Monoclinic Cd7S4TeSe2 from first principles

Cd7S4TeSe2 was built from Cd7S4Se3 (Imm2; itself made from CdS by substitution) by replacing 33.3% of the Se by Te in an ordered pattern.

How was it computed?
HSE06: hybrid DFT (our DFT code), gave the structure
r2SCAN: meta-GGA DFT (our DFT code), relaxed for itself

Computing times, on virtual CPUs of a shared Intel Xeon server
Method | k-points | One run
HSE06 (our DFT code) | 3×3×3 | 2.5 min on 4 CPUs
r2SCAN (our DFT code) | 6×6×6 | 2.4 min on 6 CPUs
r2SCAN+D4 (our DFT code) | 6×6×6 | 2.3 min on 6 CPUs
One run is the wall time to compute the 14-atom cell from scratch, at fixed geometry with those k-points, plus any analysis of its bands, orbitals and charges, which differs between methods. Semilocal runs correct the energies, forces and stresses of HSE06 (our DFT code) for a coarse k-mesh, and a single run's time leaves them out.

Spin-orbit coupling is left out of the properties listed below, though the crystal holds Te. The formation energy's elemental references include the S8 molecule. The HSE06 k-mesh is coarse, which can put its gap about 0.1 eV off.

Where are the atoms?
Monoclinic, Cm (No. 8), with a = 30.585 Å, b = 4.282 Å, c = 6.044 Å, β = 101.4°
S 2a (0.7824, 0, 0.532), 2a (0.2118, 0, 0.963), 2a (0.0717, 0, 0.821), 2a (0.9314, 0, 0.678)
Te 2a (0.3553, 0, 0.107)
Se 2a (0.6446, 0, 0.397), 2a (0.5029, 0, 0.252)
Cd 2a (0.8573, 0, 0.813), 2a (0.2778, 0, 0.294), 2a (0.7162, 0, 0.733), 2a (0.1413, 0, 0.134), 2a (0.5736, 0, 0.588), 2a (0.0011, 0, 0.993), 2a (0.4324, 0, 0.445)

What is known of its stability?
At 0 K, HSE06 finds no imaginary vibration at the zone centre.

What does the calculation predict?
Method | Band gap (eV) | Formation energy (eV/atom) | Volume per atom (Å³)
HSE06 | 1.25 | −0.738 | 27.71
r2SCAN | 0.80 | −0.756 | 27.60

In HSE06 the gap is direct. PBEsol in our DFT code disagrees on the band gap, giving 0.30 eV. SOGGA typically makes a semiconductor's gap 1.2 eV too narrow. SOGGA in the program VASP disagrees on the band gap, giving 0.34 eV. The hybrid DD-RSH-CAM+SOC in our DFT code has no result, as it needs a permittivity, and no sound one was reached.